Monoclinic Ba2CrFeO5 from first principles

The starting structure is that of Sr2MnGaO5 (Ima2), with Mn replaced by Fe, Sr replaced by Ba, and Ga replaced by Cr.

VASP relaxed the atoms and the lattice in PBE+U, with PBE PAW potentials (O, Cr_pv, Fe_pv, Ba_sv_GW), a 520 eV cutoff, Gaussian smearing of 0.05 eV, U = 3.7 eV on Cr d, U = 5.3 eV on Fe d and 4×4×4 k-points along the computed cell's own vectors. r2SCAN was run once at that geometry, with no U, from the same starting spins. Its potential for Cr has the 3p shell in the core. The spins are collinear and spin–orbit coupling is left out, so no moment has an orbital part. An atom's moment is the part within a sphere round it, so the atoms' moments needn't add up to the cell's. In a test, such moments on V to Ni lay typically 0.2 to 0.4 μB from measured ordered moments. In a test, a search of spin orders like the one below ended with antiparallel spins for three in four known antiferromagnets, and with parallel ones for seven in eight ferromagnets.

Computing times, on virtual CPUs of a shared server
Method | k-points | Work | Runs | Total CPU time
PBE+U (VASP) | 4×4×4 | 1 cell of 18 atoms, relaxed | 18 | 25 h
r2SCAN (VASP) | 4×4×4 | 1 cell of 18 atoms, fixed geometry | 1 | 2.2 h
A total includes any relaxation, mostly from another method's geometry, and further runs for band edges, spin states, other properties or references, whose cells and meshes can differ.

A machine-learned potential finds that the relaxed structure, once disturbed, distorts and gains about 19 meV per atom or more. The PBE+U formation energy is against the pure elements, each relaxed by the same method but with no U on Cr or Fe. It includes the fitted corrections of Wang et al. (2021) that the Materials Project uses: −0.687 eV for each O, −1.999 eV for each Cr and −2.256 eV for each Fe. In a test on known compounds, such values lay typically 0.05 eV per atom from measured enthalpies, and over 0.18 in one case of ten. It doesn't show whether the crystal is stable against other compounds.

Net spin moment of the 18-atom cell: PBE+U gives 0.00 μB, r2SCAN gives 0.00 μB
Formation energy: PBE+U gives −2.423 eV/atom
Volume: PBE+U gives 15.71 Å³ per atom

In PBE+U the state given has antiparallel spins that cancel, and a gap at the computed k-points. Its spins started with sizes of 4 μB on Cr and 5 μB on Fe. The crystal was first relaxed from a start with parallel spins, and two other patterns of signs were then tried at that geometry. The lower lay 98 meV per atom of Cr or Fe below the first state, so it was relaxed in its turn and is the one given. The first had parallel spins, with a net moment of 16.00 μB for this cell. An order that wasn't tried may lie lower. The relaxation kept the symmetry of the atoms and their starting spins. Any distortions of under 0.02 Å were then averaged out. The crystal started in the space group Ima2 and ended in Cc. That change may belong to this one state at 0 K, and need not be seen in a sample.

The crystal is monoclinic (Cc). Its 18-atom cell in fractional coordinates:
a, b, c = 5.71, 5.761, 9.56 Å; α, β, γ = 72.47°, 71.49°, 90°
O 0.1789 0.1943 0.6928
O 0.8667 0.8484 0.267
O 0.3667 0.3846 0.267
O 0.6789 0.6129 0.6928
O 0.2459 0.2464 0.0101
O 0.2501 0.7481 0.9998
O 0.7501 0.752 0.9998
O 0.7459 0.2435 0.0101
O 0.4049 0.905 0.4921
O 0.9049 0.1029 0.4921
Cr 0.2242 0.1833 0.4964
Cr 0.7242 0.8204 0.4964
Fe 0.9845 0.9824 0.033
Fe 0.4845 0.4846 0.033
Ba 0.6151 0.1138 0.7839
Ba 0.3828 0.8842 0.225
Ba 0.8828 0.3909 0.225
Ba 0.1151 0.6022 0.7839

Spin moments in μB, in the same order of atoms:
PBE+U: −0.04 0.10 −0.10 0.04 0.00 0.00 0.00 0.00 0.00 0.00 2.78 −2.78 4.16 −4.16 0.00 0.00 0.00 0.00
r2SCAN: −0.01 0.12 −0.12 0.01 0.00 0.00 0.00 0.00 −0.01 0.01 2.60 −2.60 3.91 −3.91 0.00 0.00 0.00 0.00